Relaxed structures: Ga7P4As3

In Ga7P4As3, every P atom was replaced by N or Sb. Each began in the structure of Ga7P4As3, and the atoms and the lattice relaxed within its symmetry.

Ga7P4As3 (R3m), relaxed in LDA (SIESTA):
{"group": "R3m", "cell": {"a": 3.897, "c": 66.81}, "sites": [["As", "3a", 0, 0, 0.3214], ["As", "3a", 0, 0, 0.7503], ["As", "3a", 0, 0, 0.8924], ["Ga", "3a", 0, 0, 0.0008], ["Ga", "3a", 0, 0, 0.1428], ["Ga", "3a", 0, 0, 0.2849], ["Ga", "3a", 0, 0, 0.4298], ["Ga", "3a", 0, 0, 0.5719], ["Ga", "3a", 0, 0, 0.7139], ["Ga", "3a", 0, 0, 0.8559], ["P", "3a", 0, 0, 0.0359], ["P", "3a", 0, 0, 0.178], ["P", "3a", 0, 0, 0.4649], ["P", "3a", 0, 0, 0.607]]}

Ga7N4As3 (R3m), relaxed in LDA (SIESTA):
{"group": "R3m", "cell": {"a": 3.491, "c": 62.057}, "sites": [["As", "3a", 0, 0, 0.1107], ["As", "3a", 0, 0, 0.2485], ["As", "3a", 0, 0, 0.6796], ["Ga", "3a", 0, 0, 0.1501], ["Ga", "3a", 0, 0, 0.288], ["Ga", "3a", 0, 0, 0.4255], ["Ga", "3a", 0, 0, 0.5632], ["Ga", "3a", 0, 0, 0.7191], ["Ga", "3a", 0, 0, 0.8567], ["Ga", "3a", 0, 0, 0.9943], ["N", "3a", 0, 0, 0.3942], ["N", "3a", 0, 0, 0.532], ["N", "3a", 0, 0, 0.8253], ["N", "3a", 0, 0, 0.963]]}

Ga7Sb4As3 (R3m), relaxed in LDA (SIESTA):
{"group": "R3m", "cell": {"a": 4.172, "c": 71.476}, "sites": [["As", "3a", 0, 0, 0.3214], ["As", "3a", 0, 0, 0.7492], ["As", "3a", 0, 0, 0.8936], ["Ga", "3a", 0, 0, 0.143], ["Ga", "3a", 0, 0, 0.2873], ["Ga", "3a", 0, 0, 0.4262], ["Ga", "3a", 0, 0, 0.5707], ["Ga", "3a", 0, 0, 0.7151], ["Ga", "3a", 0, 0, 0.8595], ["Ga", "3a", 0, 0, 0.9985], ["Sb", "3a", 0, 0, 0.0353], ["Sb", "3a", 0, 0, 0.1796], ["Sb", "3a", 0, 0, 0.4631], ["Sb", "3a", 0, 0, 0.6075]]}
